Relaxed structures: As2S3

One point defect at a time was put into a sheet of As2S3: S vacancy (site 1 of 2); S vacancy (site 2 of 2). The perfect cell has 30 atoms. Its lattice was held, and the atoms relaxed.

A neutral S vacancy (site 1 of 2) in a sheet of As2S3, 30-atom cell, relaxed in PBEsol (GPAW):
29
Lattice="0.0472 -12.3575 0 11.3913 0.0435 0 0 0 15.9192" pbc="T T F"
S 4.16 -10.267 6.607
S 10.12 -10.244 6.607
S 3.9 -6.123 6.613
S 10.348 -6.098 6.613
S 3.917 -1.988 6.648
S 10.299 -1.964 6.648
As 5.683 -8.626 7.207
As 8.584 -8.615 7.207
As 5.51 -4.625 7.31
As 8.727 -4.613 7.31
As 5.541 -0.555 7.425
As 8.665 -0.543 7.425
S 1.451 -12.02 7.573
S 1.436 -8.073 7.609
S 1.42 -3.947 7.608
S 7.124 -5.97 8.301
S 7.108 -1.931 8.436
As 3.11 -10.731 8.564
As 11.174 -10.7 8.564
As 3.066 -6.75 8.61
As 11.187 -6.719 8.61
As 2.994 -2.592 8.619
As 11.227 -2.56 8.619
S 4.821 -8.176 9.221
S 9.443 -8.158 9.221
S 4.609 -4.086 9.309
S 9.624 -4.067 9.309
S 4.613 -12.306 9.362
S 9.683 -12.286 9.362

A neutral S vacancy (site 2 of 2) in a sheet of As2S3, 30-atom cell, relaxed in PBEsol (GPAW):
29
Lattice="0.0472 -12.3575 0 11.3913 0.0435 0 0 0 15.9192" pbc="T T F"
S 10.341 -9.989 6.442
S 10.305 -2.173 6.471
S 3.853 -10.234 6.564
S 10.321 -6.077 6.712
S 4.097 -2.007 6.688
S 3.954 -6.083 6.755
As 8.924 -0.442 6.988
As 5.485 -8.784 7.333
As 8.704 -8.64 7.304
As 5.61 -0.356 7.347
S 1.319 -12.24 7.376
As 5.574 -4.63 7.501
As 8.679 -4.64 7.45
S 1.434 -8.023 7.66
S 1.513 -3.919 7.694
As 10.757 -11.315 8.226
S 7.157 -10.114 8.237
S 7.377 -1.453 8.39
As 2.852 -10.829 8.503
S 7.137 -5.997 8.517
As 11.238 -2.527 8.502
As 3.023 -6.736 8.711
As 11.211 -6.697 8.699
As 3.091 -2.504 8.65
S 4.581 -12.186 9.276
S 4.585 -8.313 9.346
S 9.626 -8.226 9.328
S 9.679 -3.991 9.365
S 4.64 -4.005 9.455
